Relaxed structures: MoTe2

Sheets with different numbers of (0001) layers were taken from layered MoTe2, stacked as in the bulk. Each sheet stands free in vacuum, and its atoms and in-plane lattice relaxed.

A sheet of MoTe2 (R3m), 1 layer, relaxed in rVV10:
3
Lattice="3.5913 0 0 -1.7957 3.1102 0 0 0 16.643" pbc="T T F"
Te 0 2.073 6.495
Mo 0 0 8.321
Te 0 2.073 10.147

A sheet of MoTe2 (R3m), 2 layers, relaxed in rVV10:
6
Lattice="3.5972 0 0 -1.7986 3.1153 0 0 0 23.7503" pbc="T T F"
Te 0 2.077 6.485
Mo 0 0 8.308
Te 0 2.077 10.134
Te 0 0 13.616
Mo 1.799 1.038 15.44
Te 0 0 17.264

A sheet of MoTe2 (R3m), 3 layers, relaxed in rVV10:
9
Lattice="3.5994 0 0 -1.7997 3.1172 0 0 0 30.8576" pbc="T T F"
Te 0 2.078 6.481
Mo 0 0 8.303
Te 0 2.078 10.128
Te 0 0 13.606
Mo 1.8 1.039 15.427
Te 0 0 17.252
Te 1.8 1.039 20.729
Mo 0 2.078 22.552
Te 1.8 1.039 24.376

A sheet of MoTe2 (R3m), 4 layers, relaxed in rVV10:
12
Lattice="3.6006 0 0 -1.8003 3.1182 0 0 0 37.9649" pbc="T T F"
Te 0 2.079 6.475
Mo 0 0 8.297
Te 0 2.079 10.122
Te 0 0 13.599
Mo 1.8 1.039 15.42
Te 0 0 17.245
Te 1.8 1.039 20.72
Mo 0 2.079 22.541
Te 1.8 1.039 24.366
Te 0 2.079 27.844
Mo 0 0 29.666
Te 0 2.079 31.49
